ScZn2 (P-3m1)

The starting structure is a calculated one from the Alexandria database (agm003196403).

Method
Our DFT code relaxed the cell in r2SCAN, with our DFT code's soft PAW datasets, plane waves to 500 eV, Gaussian smearing of 0.1 eV. A copy was also relaxed with the hybrid HSE06 (our DFT code).

Computing times, on virtual CPUs of a shared AMD EPYC server
Method | k-points | One run
r2SCAN (our DFT code) | 9×9×6 | 33 s on 1 CPU
r2SCAN+SOC (our DFT code) | 9×9×6 | 58 s on 1 CPU
HSE06 (our DFT code) | 7×7×5 | 50 s on 2 CPUs
One run is the wall time to compute the 6-atom cell from scratch, at fixed geometry with those k-points, plus any analysis of its bands, orbitals and charges, which differs between methods.

The plasma energy is the unscreened one, from the bands' slopes on the Fermi surface, which was sampled on a fine grid of its own, and not on the k-mesh. It is not the plasmon's energy, which is shifted by transitions between bands. Among metals that have been measured, Drude fits to optical data mostly come within 10% of such values for simple and noble metals. They are up to about 40% lower for transition metals and their compounds, and lower still for strongly correlated ones. The mean over directions is a root mean square. The product ρλ of resistivity and mean free path follows from the Fermi surface alone, which was sampled on a fine grid of its own, and not on the k-mesh. It assumes one mean free path λ for all electrons, and gives neither ρ nor λ by itself. The smaller it is, the less resistivity a thin film's or wire's surfaces add. As a guide to real films it is rough: among metals that have been measured, fits to resistivity against thickness match it for some, and are larger for most, at times tenfold. The mean over directions is a harmonic one. HSE06 tends to make a metal's bands too wide and its moments too large, so a GGA is often nearer to measurement.

Structure
data_ScZn2
_symmetry_space_group_name_H-M 'P-3m1'
_symmetry_Int_Tables_number 164
_cell_length_a 4.536
_cell_length_b 4.536
_cell_length_c 5.638
_cell_angle_alpha 90
_cell_angle_beta 90
_cell_angle_gamma 120
loop_
_atom_site_label
_atom_site_fract_x
_atom_site_fract_y
_atom_site_fract_z
Sc1 0.3333 0.6667 0.1976
Zn1 0 0 0
Zn2 0 0 0.5
Zn3 0.6667 0.3333 0.3128

Properties
Method | Formation energy (eV/atom) | Volume per atom (Å³) | Drude plasma energy (mean over directions), in eV | Resistivity times mean free path, ρλ (mean over directions), in 10⁻¹⁶ Ω m²
r2SCAN | −0.335 | 16.75 | 4.57 | 12.5
HSE06 | −0.314 | 17.27 | n/a | n/a

It has no band gap in r2SCAN, and the states at the Fermi level are mainly Sc d and Zn p. It has none in HSE06 either.

Experiment
A sample of this composition has been made, with a cell that fits P63/mmc (Liu et al., 1996).

Stability
At 0 K, PBEsol in our DFT code finds an imaginary vibration in a supercell of 108 atoms, which may only come from too few k-points, though PBEsol in the program VASP finds no imaginary vibration at the zone centre.